Monoclinic TiMoTe4 from first principles

The starting structure is that of MoTe2 (P2_1/m), with half of the Mo replaced by Ti in one ordered arrangement.

Method
We optimised the atoms and lattice with plane-wave PBE+D3(BJ) in GPAW, keeping the symmetry. We then ran SCAN (VASP) on the result.

Computing times, on virtual CPUs of a shared server
Method | k-points | One run
PBE+D3(BJ) (GPAW) | 5×8×2 | 3 min on 8 CPUs
SCAN (VASP) | 5×8×2 | not given
One run is the wall time to compute the 12-atom cell from scratch, at fixed geometry with those k-points, plus any analysis of its bands, orbitals and charges, which differs between methods.

The density of states is a broadened average over interpolated bands, and can be 20% or more from the value at the Fermi level itself. The k-mesh alone can make changes of about 3% in the density of states, so its trend here is hardly resolved.

Properties
Property | PBE+D3(BJ) | SCAN
Formation energy (eV/atom) | −0.456 | n/a
Volume per atom (Å³) | 24.91 | n/a
Density of states within 0.4 eV of E_F (states/eV per atom) | 0.46 | 0.39

It has no band gap in PBE+D3(BJ), and the states at the Fermi level are mainly Ti d, Te p and Mo d.

Structure
data_TiMoTe4
_symmetry_space_group_name_H-M 'P21/m'
_symmetry_Int_Tables_number 11
_cell_length_a 6.351
_cell_length_b 3.531
_cell_length_c 13.453
_cell_angle_alpha 90
_cell_angle_beta 97.88
_cell_angle_gamma 90
loop_
_atom_site_label
_atom_site_fract_x
_atom_site_fract_y
_atom_site_fract_z
Ti1 0.7454 0.25 0.5004
Mo1 0.1846 0.25 0.0068
Te1 0.4569 0.25 0.6358
Te2 0.6032 0.25 0.1078
Te3 0.1251 0.75 0.1509
Te4 0.0392 0.25 0.3686